Relaxed structures: Hf3TaSe8

One point defect at a time was put into Hf3TaSe8: Se vacancy (site 3 of 4); Hf interstitial; Ta interstitial. The perfect cell has 36 atoms. Its lattice was held, and the atoms relaxed.

A neutral Se vacancy (site 3 of 4) in Hf3TaSe8 (P-3m1), 36-atom cell, relaxed in r2SCAN+D3(BJ):
{"group": "P31m", "cell": {"a": 6.389, "c": 24.845}, "sites": [["Hf", "3c", 0, 0.3335, 0.2481], ["Hf", "3c", 0, 0.3337, 0.7516], ["Hf", "3c", 0, 0.381, 0.5034], ["Se", "1a", 0, 0, 0.1844], ["Se", "1a", 0, 0, 0.6879], ["Se", "1a", 0, 0, 0.9377], ["Se", "2b", "1/3", "2/3", 0.1844], ["Se", "2b", "1/3", "2/3", 0.4342], ["Se", "2b", "1/3", "2/3", 0.6874], ["Se", "2b", "1/3", "2/3", 0.9377], ["Se", "3c", 0, 0.6666, 0.0619], ["Se", "3c", 0, 0.6667, 0.8152], ["Se", "3c", 0, 0.6672, 0.3121], ["Se", "3c", 0, 0.6942, 0.5636], ["Ta", "3c", 0, 0.3332, 0.9998]]}

A neutral Se vacancy (site 3 of 4) in Hf3TaSe8 (P-3m1), 36-atom cell, relaxed in rVV10:
{"group": "P31m", "cell": {"a": 6.466, "c": 24.855}, "sites": [["Hf", "3c", 0, 0.3335, 0.2483], ["Hf", "3c", 0, 0.3338, 0.7515], ["Hf", "3c", 0, 0.3807, 0.503], ["Se", "1a", 0, 0, 0.1835], ["Se", "1a", 0, 0, 0.6867], ["Se", "1a", 0, 0, 0.9365], ["Se", "2b", "1/3", "2/3", 0.1835], ["Se", "2b", "1/3", "2/3", 0.4325], ["Se", "2b", "1/3", "2/3", 0.6861], ["Se", "2b", "1/3", "2/3", 0.9365], ["Se", "3c", 0, 0.6667, 0.0633], ["Se", "3c", 0, 0.6668, 0.8163], ["Se", "3c", 0, 0.6674, 0.3135], ["Se", "3c", 0, 0.6936, 0.5646], ["Ta", "3c", 0, 0.3334, 0.9999]]}

A neutral Hf interstitial in Hf3TaSe8 (P-3m1), 36-atom cell, relaxed in r2SCAN+D3(BJ) (doubtful: the result may have an error that comes from the set-up or the analysis):
37
Lattice="5.5335 3.1947 0 5.5335 -3.1947 0 0 0 -24.8446" pbc="T T T"
Ta 4.071 -0.221 -24.838
Se 3.712 2.143 -23.349
Se 7.378 2.103 -23.349
Se 5.658 -1.137 -22.983
Hf 3.618 0.041 -21.843
Se 7.298 -2.084 -20.156
Se 5.506 1.114 -20.163
Se 9.166 1.064 -20.163
Hf 3.637 0.03 -18.498
Hf 7.324 0.032 -18.494
Hf 11.012 0.031 -18.494
Se 5.483 -1.036 -16.941
Se 9.171 -1.031 -16.941
Se 7.322 2.158 -16.941
Se 3.678 -2.123 -13.905
Se 7.367 -2.123 -13.905
Se 5.522 1.071 -13.905
Hf 5.523 -3.188 -12.319
Hf 3.678 0.006 -12.317
Hf 7.367 0.006 -12.319
Se 1.834 -1.059 -10.74
Se 5.523 -1.059 -10.74
Se 9.212 -1.059 -10.74
Se 3.713 -2.143 -7.686
Se 1.867 1.052 -7.686
Se 5.557 1.051 -7.686
Hf 0.023 -0.014 -6.102
Hf 3.712 -0.013 -6.102
Hf 7.401 -0.013 -6.102
Se 1.869 -1.079 -4.525
Se 5.557 -1.079 -4.514
Se 3.713 2.116 -4.525
Se 1.991 0.98 -1.501
Se 9.172 0.971 -1.488
Se 5.59 1.155 -1.488
Ta 5.586 -2.825 -0.001
Ta 7.084 -0.23 -0.001

A neutral Hf interstitial in Hf3TaSe8 (P-3m1), 36-atom cell, relaxed in rVV10 (doubtful: the result may have an error that comes from the set-up or the analysis):
37
Lattice="5.5999 3.2331 0 5.5999 -3.2331 0 0 0 -24.8554" pbc="T T T"
Se 9.357 -1.051 -23.367
Se 7.456 2.121 -23.367
Se 5.733 -1.154 -22.982
Hf 3.65 0.048 -21.84
Se 7.372 -2.101 -20.156
Se 5.577 1.137 -20.167
Se 9.27 1.067 -20.167
Hf 3.678 0.032 -18.477
Hf 7.407 0.037 -18.458
Hf 11.138 0.033 -18.458
Se 1.81 -1.044 -16.882
Se 5.542 -1.044 -16.882
Se 9.276 -1.046 -16.882
Se 3.717 -2.146 -13.929
Se 7.451 -2.146 -13.929
Se 5.583 1.087 -13.929
Hf 5.584 -3.224 -12.313
Hf 3.718 0.009 -12.311
Hf 7.451 0.009 -12.313
Se 1.852 -1.07 -10.705
Se 5.586 -1.07 -10.705
Se 9.319 -1.069 -10.705
Se 3.764 -2.172 -7.733
Se 1.895 1.061 -7.734
Se 5.63 1.059 -7.733
Hf 0.03 -0.017 -6.122
Hf 3.763 -0.017 -6.123
Hf 7.497 -0.017 -6.122
Se 1.898 -1.096 -4.514
Se 5.631 -1.095 -4.501
Se 3.765 2.137 -4.514
Se 2.026 0.986 -1.58
Se 9.284 0.982 -1.545
Se 5.658 1.168 -1.545
Ta 5.668 -2.857 -0.04
Ta 4.119 -0.223 -0.019
Ta 7.175 -0.247 -0.04

A neutral Ta interstitial in Hf3TaSe8 (P-3m1), 36-atom cell, relaxed in r2SCAN+D3(BJ):
{"group": "P31m", "cell": {"a": 6.389, "c": 24.845}, "sites": [["Hf", "1a", 0, 0, 0.254], ["Hf", "1a", 0, 0, 0.4944], ["Hf", "1a", 0, 0, 0.7503], ["Hf", "2b", "1/3", "2/3", 0.2491], ["Hf", "2b", "1/3", "2/3", 0.4994], ["Hf", "2b", "1/3", "2/3", 0.7502], ["Se", "3c", 0, 0.3312, 0.5604], ["Se", "3c", 0, 0.3332, 0.0636], ["Se", "3c", 0, 0.3334, 0.8141], ["Se", "3c", 0, 0.3444, 0.3177], ["Se", "3c", 0, 0.6556, 0.4307], ["Se", "3c", 0, 0.6666, 0.9392], ["Se", "3c", 0, 0.6667, 0.6864], ["Se", "3c", 0, 0.6687, 0.188], ["Ta", "1a", 0, 0, 0.0012], ["Ta", "1a", 0, 0, 0.3742], ["Ta", "2b", "1/3", "2/3", 0.0014]]}

A neutral Ta interstitial in Hf3TaSe8 (P-3m1), 36-atom cell, relaxed in rVV10:
{"group": "P31m", "cell": {"a": 6.466, "c": 24.855}, "sites": [["Hf", "1a", 0, 0, 0.2525], ["Hf", "1a", 0, 0, 0.4961], ["Hf", "1a", 0, 0, 0.751], ["Hf", "2b", "1/3", "2/3", 0.247], ["Hf", "2b", "1/3", "2/3", 0.5017], ["Hf", "2b", "1/3", "2/3", 0.7508], ["Se", "3c", 0, 0.3307, 0.5636], ["Se", "3c", 0, 0.3331, 0.0641], ["Se", "3c", 0, 0.3335, 0.8159], ["Se", "3c", 0, 0.3457, 0.3172], ["Se", "3c", 0, 0.6543, 0.4314], ["Se", "3c", 0, 0.6665, 0.9371], ["Se", "3c", 0, 0.6668, 0.6858], ["Se", "3c", 0, 0.6692, 0.1849], ["Ta", "1a", 0, 0, 0.0004], ["Ta", "1a", 0, 0, 0.3743], ["Ta", "2b", "1/3", "2/3", 0.0006]]}
